Relaxed structures: Al5NAs2Sb2

In Al5NAs2Sb2, every Sb atom was replaced by P or Bi. Each began in the structure of Al5NAs2Sb2, and the atoms and the lattice relaxed within its symmetry.

Al5NAs2Sb2 (R3m), unstable to distortion according to a learned potential, relaxed in rVV10 (our DFT code):
{"group": "R3m", "cell": {"a": 4.043, "c": 50.063}, "sites": [["Al", "3a", 0, 0, 0.2089], ["Al", "3a", 0, 0, 0.3983], ["Al", "3a", 0, 0, 0.589], ["Al", "3a", 0, 0, 0.8085], ["Al", "3a", 0, 0, 0.9985], ["As", "3a", 0, 0, 0.0482], ["As", "3a", 0, 0, 0.8575], ["N", "3a", 0, 0, 0.2465], ["Sb", "3a", 0, 0, 0.4519], ["Sb", "3a", 0, 0, 0.6427]]}

Al5NAs2Sb2 (R3m), unstable to distortion according to a learned potential, relaxed in N12 (VASP):
{"group": "R3m", "cell": {"a": 3.943, "c": 49.018}, "sites": [["Al", "3a", 0, 0, 0.0013], ["Al", "3a", 0, 0, 0.1914], ["Al", "3a", 0, 0, 0.412], ["Al", "3a", 0, 0, 0.6017], ["Al", "3a", 0, 0, 0.7907], ["As", "3a", 0, 0, 0.1422], ["As", "3a", 0, 0, 0.9517], ["N", "3a", 0, 0, 0.7531], ["Sb", "3a", 0, 0, 0.3579], ["Sb", "3a", 0, 0, 0.5481]]}

Al5NAs2P2 (R3m), unstable to distortion according to a learned potential, relaxed in r2SCAN (our DFT code):
{"group": "R3m", "cell": {"a": 3.788, "c": 46.528}, "sites": [["Al", "3a", 0, 0, 0.2094], ["Al", "3a", 0, 0, 0.401], ["Al", "3a", 0, 0, 0.5935], ["Al", "3a", 0, 0, 0.8029], ["Al", "3a", 0, 0, 0.995], ["As", "3a", 0, 0, 0.0475], ["As", "3a", 0, 0, 0.8553], ["N", "3a", 0, 0, 0.2498], ["P", "3a", 0, 0, 0.4517], ["P", "3a", 0, 0, 0.6439]]}

Al5NAs2P2 (R3m), unstable to distortion according to a learned potential, relaxed in PBEsol (VASP):
{"group": "R3m", "cell": {"a": 3.783, "c": 46.594}, "sites": [["Al", "3a", 0, 0, 0.2097], ["Al", "3a", 0, 0, 0.401], ["Al", "3a", 0, 0, 0.5933], ["Al", "3a", 0, 0, 0.8029], ["Al", "3a", 0, 0, 0.9949], ["As", "3a", 0, 0, 0.0473], ["As", "3a", 0, 0, 0.8553], ["N", "3a", 0, 0, 0.2501], ["P", "3a", 0, 0, 0.4517], ["P", "3a", 0, 0, 0.6438]]}

Al5NAs2P2 (R3m), unstable to distortion according to a learned potential, relaxed in rVV10 (our DFT code):
{"group": "R3m", "cell": {"a": 3.83, "c": 46.99}, "sites": [["Al", "3a", 0, 0, 0.2094], ["Al", "3a", 0, 0, 0.401], ["Al", "3a", 0, 0, 0.5937], ["Al", "3a", 0, 0, 0.8027], ["Al", "3a", 0, 0, 0.9949], ["As", "3a", 0, 0, 0.0475], ["As", "3a", 0, 0, 0.8552], ["N", "3a", 0, 0, 0.2498], ["P", "3a", 0, 0, 0.4517], ["P", "3a", 0, 0, 0.6441]]}

Al5NAs2P2 (R3m), unstable to distortion according to a learned potential, relaxed in N12 (VASP):
{"group": "R3m", "cell": {"a": 3.742, "c": 46.019}, "sites": [["Al", "3a", 0, 0, 0.0053], ["Al", "3a", 0, 0, 0.1972], ["Al", "3a", 0, 0, 0.4068], ["Al", "3a", 0, 0, 0.5989], ["Al", "3a", 0, 0, 0.7901], ["As", "3a", 0, 0, 0.1446], ["As", "3a", 0, 0, 0.9527], ["N", "3a", 0, 0, 0.7497], ["P", "3a", 0, 0, 0.3563], ["P", "3a", 0, 0, 0.5483]]}

Al5NAs2P2 (R3m), unstable to distortion according to a learned potential, relaxed in HSE06 (our DFT code):
{"group": "R3m", "cell": {"a": 3.785, "c": 46.547}, "sites": [["Al", "3a", 0, 0, 0.2095], ["Al", "3a", 0, 0, 0.401], ["Al", "3a", 0, 0, 0.5934], ["Al", "3a", 0, 0, 0.8029], ["Al", "3a", 0, 0, 0.9949], ["As", "3a", 0, 0, 0.0474], ["As", "3a", 0, 0, 0.8554], ["N", "3a", 0, 0, 0.2499], ["P", "3a", 0, 0, 0.4517], ["P", "3a", 0, 0, 0.6438]]}

Al5NAs2Bi2 (R3m), unstable to distortion according to a learned potential, relaxed in PBEsol (VASP):
{"group": "R3m", "cell": {"a": 3.987, "c": 50.809}, "sites": [["Al", "3a", 0, 0, 0.0002], ["Al", "3a", 0, 0, 0.1892], ["Al", "3a", 0, 0, 0.4137], ["Al", "3a", 0, 0, 0.6021], ["Al", "3a", 0, 0, 0.7904], ["As", "3a", 0, 0, 0.1416], ["As", "3a", 0, 0, 0.9518], ["Bi", "3a", 0, 0, 0.359], ["Bi", "3a", 0, 0, 0.5484], ["N", "3a", 0, 0, 0.7536]]}

Al5NAs2Bi2 (R3m), unstable to distortion according to a learned potential, relaxed in rVV10 (our DFT code):
{"group": "R3m", "cell": {"a": 4.071, "c": 51.461}, "sites": [["Al", "3a", 0, 0, 0.2091], ["Al", "3a", 0, 0, 0.3978], ["Al", "3a", 0, 0, 0.5867], ["Al", "3a", 0, 0, 0.8105], ["Al", "3a", 0, 0, 0], ["As", "3a", 0, 0, 0.0485], ["As", "3a", 0, 0, 0.8581], ["Bi", "3a", 0, 0, 0.4519], ["Bi", "3a", 0, 0, 0.6417], ["N", "3a", 0, 0, 0.2456]]}

Al5NAs2Bi2 (R3m), unstable to distortion according to a learned potential, relaxed in N12 (VASP):
{"group": "R3m", "cell": {"a": 3.958, "c": 50.372}, "sites": [["Al", "3a", 0, 0, 0.0002], ["Al", "3a", 0, 0, 0.1885], ["Al", "3a", 0, 0, 0.4149], ["Al", "3a", 0, 0, 0.6024], ["Al", "3a", 0, 0, 0.7901], ["As", "3a", 0, 0, 0.141], ["As", "3a", 0, 0, 0.9518], ["Bi", "3a", 0, 0, 0.3595], ["Bi", "3a", 0, 0, 0.5481], ["N", "3a", 0, 0, 0.7536]]}

Al5NAs2Bi2 (R3m), unstable to distortion according to a learned potential, relaxed in HSE06 (our DFT code):
{"group": "R3m", "cell": {"a": 4.023, "c": 50.239}, "sites": [["Al", "3a", 0, 0, 0.0007], ["Al", "3a", 0, 0, 0.1902], ["Al", "3a", 0, 0, 0.4123], ["Al", "3a", 0, 0, 0.6022], ["Al", "3a", 0, 0, 0.7909], ["As", "3a", 0, 0, 0.1418], ["As", "3a", 0, 0, 0.9517], ["Bi", "3a", 0, 0, 0.3581], ["Bi", "3a", 0, 0, 0.5481], ["N", "3a", 0, 0, 0.7539]]}

Al5NAs2Bi2 (R3m), held on the lattice of Al5NAs2Sb2, relaxed in r2SCAN (our DFT code):
{"group": "R3m", "cell": {"a": 3.994, "c": 49.354}, "sites": [["Al", "3a", 0, 0, 0.2089], ["Al", "3a", 0, 0, 0.3976], ["Al", "3a", 0, 0, 0.5875], ["Al", "3a", 0, 0, 0.8097], ["Al", "3a", 0, 0, 0.9995], ["As", "3a", 0, 0, 0.0485], ["As", "3a", 0, 0, 0.8582], ["Bi", "3a", 0, 0, 0.4517], ["Bi", "3a", 0, 0, 0.6418], ["N", "3a", 0, 0, 0.2465]]}

Al5NAs2Bi2 (R3m), held on the lattice of Al5NAs2Sb2, relaxed in PBEsol (VASP):
{"group": "R3m", "cell": {"a": 3.975, "c": 49.621}, "sites": [["Al", "3a", 0, 0, 0.0005], ["Al", "3a", 0, 0, 0.1894], ["Al", "3a", 0, 0, 0.4138], ["Al", "3a", 0, 0, 0.6023], ["Al", "3a", 0, 0, 0.7905], ["As", "3a", 0, 0, 0.1413], ["As", "3a", 0, 0, 0.9516], ["Bi", "3a", 0, 0, 0.3592], ["Bi", "3a", 0, 0, 0.5484], ["N", "3a", 0, 0, 0.753]]}

Al5NAs2Bi2 (R3m), held on the lattice of Al5NAs2Sb2, relaxed in rVV10 (our DFT code):
{"group": "R3m", "cell": {"a": 4.044, "c": 50.063}, "sites": [["Al", "3a", 0, 0, 0.2091], ["Al", "3a", 0, 0, 0.3976], ["Al", "3a", 0, 0, 0.5868], ["Al", "3a", 0, 0, 0.8102], ["Al", "3a", 0, 0, 0.9997], ["As", "3a", 0, 0, 0.0486], ["As", "3a", 0, 0, 0.8584], ["Bi", "3a", 0, 0, 0.4518], ["Bi", "3a", 0, 0, 0.6416], ["N", "3a", 0, 0, 0.2463]]}

Al5NAs2Bi2 (R3m), held on the lattice of Al5NAs2Sb2, relaxed in N12 (VASP):
{"group": "R3m", "cell": {"a": 3.943, "c": 49.019}, "sites": [["Al", "3a", 0, 0, 0.21], ["Al", "3a", 0, 0, 0.3972], ["Al", "3a", 0, 0, 0.5849], ["Al", "3a", 0, 0, 0.8114], ["Al", "3a", 0, 0, 0.9994], ["As", "3a", 0, 0, 0.0483], ["As", "3a", 0, 0, 0.8595], ["Bi", "3a", 0, 0, 0.4518], ["Bi", "3a", 0, 0, 0.6402], ["N", "3a", 0, 0, 0.2473]]}

Al5NAs2Bi2 (R3m), held on the lattice of Al5NAs2Sb2, relaxed in HSE06 (our DFT code):
{"group": "R3m", "cell": {"a": 3.993, "c": 49.232}, "sites": [["Al", "3a", 0, 0, 0.209], ["Al", "3a", 0, 0, 0.3976], ["Al", "3a", 0, 0, 0.5875], ["Al", "3a", 0, 0, 0.8096], ["Al", "3a", 0, 0, 0.9993], ["As", "3a", 0, 0, 0.0484], ["As", "3a", 0, 0, 0.8583], ["Bi", "3a", 0, 0, 0.4518], ["Bi", "3a", 0, 0, 0.6418], ["N", "3a", 0, 0, 0.2466]]}
